Relaxed structures: VWMoRu

In VWMoRu, every Mo atom was replaced by Ti, Nb or Ta. Each began in the structure of VWMoRu, and the atoms and the lattice relaxed within its symmetry.

VWMoRu (F-43m), relaxed in LDA (Quantum ESPRESSO):
{"group": "F-43m", "cell": {"a": 6.083}, "sites": [["Mo", "4c", 0.25, 0.25, 0.25], ["Ru", "4d", 0.25, 0.25, 0.75], ["V", "4a", 0, 0, 0], ["W", "4b", 0, 0, 0.5]]}

VWMoRu (F-43m), relaxed in MS2 (VASP):
{"group": "F-43m", "cell": {"a": 6.126}, "sites": [["Mo", "4c", 0.25, 0.25, 0.25], ["Ru", "4d", 0.25, 0.25, 0.75], ["V", "4a", 0, 0, 0], ["W", "4b", 0, 0, 0.5]]}

VWMoRu (F-43m), relaxed in OFR2 (VASP):
{"group": "F-43m", "cell": {"a": 6.138}, "sites": [["Mo", "4c", 0.25, 0.25, 0.25], ["Ru", "4d", 0.25, 0.25, 0.75], ["V", "4a", 0, 0, 0], ["W", "4b", 0, 0, 0.5]]}

VWTiRu (F-43m), relaxed in PBEsol (VASP):
{"group": "F-43m", "cell": {"a": 6.103}, "sites": [["Ru", "4d", 0.25, 0.25, 0.75], ["Ti", "4c", 0.25, 0.25, 0.25], ["V", "4a", 0, 0, 0], ["W", "4b", 0, 0, 0.5]]}

VWTiRu (F-43m), relaxed in LDA (Quantum ESPRESSO):
{"group": "F-43m", "cell": {"a": 6.053}, "sites": [["Ru", "4d", 0.25, 0.25, 0.75], ["Ti", "4c", 0.25, 0.25, 0.25], ["V", "4a", 0, 0, 0], ["W", "4b", 0, 0, 0.5]]}

VWTiRu (F-43m), relaxed in OFR2 (VASP):
{"group": "F-43m", "cell": {"a": 6.12}, "sites": [["Ru", "4d", 0.25, 0.25, 0.75], ["Ti", "4c", 0.25, 0.25, 0.25], ["V", "4a", 0, 0, 0], ["W", "4b", 0, 0, 0.5]]}

VWNbRu (F-43m), relaxed in PBEsol (VASP):
{"group": "F-43m", "cell": {"a": 6.184}, "sites": [["Nb", "4c", 0.25, 0.25, 0.25], ["Ru", "4d", 0.25, 0.25, 0.75], ["V", "4a", 0, 0, 0], ["W", "4b", 0, 0, 0.5]]}

VWNbRu (F-43m), relaxed in LDA (Quantum ESPRESSO):
{"group": "F-43m", "cell": {"a": 6.14}, "sites": [["Nb", "4c", 0.25, 0.25, 0.25], ["Ru", "4d", 0.25, 0.25, 0.75], ["V", "4a", 0, 0, 0], ["W", "4b", 0, 0, 0.5]]}

VWNbRu (F-43m), relaxed in OFR2 (VASP):
{"group": "F-43m", "cell": {"a": 6.198}, "sites": [["Nb", "4c", 0.25, 0.25, 0.25], ["Ru", "4d", 0.25, 0.25, 0.75], ["V", "4a", 0, 0, 0], ["W", "4b", 0, 0, 0.5]]}

VWTaRu (F-43m), relaxed in r2SCAN (VASP):
{"group": "F-43m", "cell": {"a": 6.233}, "sites": [["Ru", "4d", 0.25, 0.25, 0.75], ["Ta", "4c", 0.25, 0.25, 0.25], ["V", "4a", 0, 0, 0], ["W", "4b", 0, 0, 0.5]]}

VWTaRu (F-43m), relaxed in PBEsol (VASP):
{"group": "F-43m", "cell": {"a": 6.194}, "sites": [["Ru", "4d", 0.25, 0.25, 0.75], ["Ta", "4c", 0.25, 0.25, 0.25], ["V", "4a", 0, 0, 0], ["W", "4b", 0, 0, 0.5]]}

VWTaRu (F-43m), relaxed in LDA (Quantum ESPRESSO):
{"group": "F-43m", "cell": {"a": 6.146}, "sites": [["Ru", "4d", 0.25, 0.25, 0.75], ["Ta", "4c", 0.25, 0.25, 0.25], ["V", "4a", 0, 0, 0], ["W", "4b", 0, 0, 0.5]]}

VWTaRu (F-43m), relaxed in MS2 (VASP):
{"group": "F-43m", "cell": {"a": 6.187}, "sites": [["Ru", "4d", 0.25, 0.25, 0.75], ["Ta", "4c", 0.25, 0.25, 0.25], ["V", "4a", 0, 0, 0], ["W", "4b", 0, 0, 0.5]]}

VWTaRu (F-43m), relaxed in OFR2 (VASP):
{"group": "F-43m", "cell": {"a": 6.206}, "sites": [["Ru", "4d", 0.25, 0.25, 0.75], ["Ta", "4c", 0.25, 0.25, 0.25], ["V", "4a", 0, 0, 0], ["W", "4b", 0, 0, 0.5]]}

VWNbRu (F-43m), held on the lattice of VWMoRu, relaxed in r2SCAN (VASP):
{"group": "F-43m", "cell": {"a": 6.165}, "sites": [["Nb", "4c", 0.25, 0.25, 0.25], ["Ru", "4d", 0.25, 0.25, 0.75], ["V", "4a", 0, 0, 0], ["W", "4b", 0, 0, 0.5]]}

VWNbRu (F-43m), held on the lattice of VWMoRu, relaxed in PBEsol (VASP):
{"group": "F-43m", "cell": {"a": 6.127}, "sites": [["Nb", "4c", 0.25, 0.25, 0.25], ["Ru", "4d", 0.25, 0.25, 0.75], ["V", "4a", 0, 0, 0], ["W", "4b", 0, 0, 0.5]]}

VWNbRu (F-43m), held on the lattice of VWMoRu, relaxed in LDA (Quantum ESPRESSO):
{"group": "F-43m", "cell": {"a": 6.083}, "sites": [["Nb", "4c", 0.25, 0.25, 0.25], ["Ru", "4d", 0.25, 0.25, 0.75], ["V", "4a", 0, 0, 0], ["W", "4b", 0, 0, 0.5]]}

VWNbRu (F-43m), held on the lattice of VWMoRu, relaxed in OFR2 (VASP):
{"group": "F-43m", "cell": {"a": 6.138}, "sites": [["Nb", "4c", 0.25, 0.25, 0.25], ["Ru", "4d", 0.25, 0.25, 0.75], ["V", "4a", 0, 0, 0], ["W", "4b", 0, 0, 0.5]]}
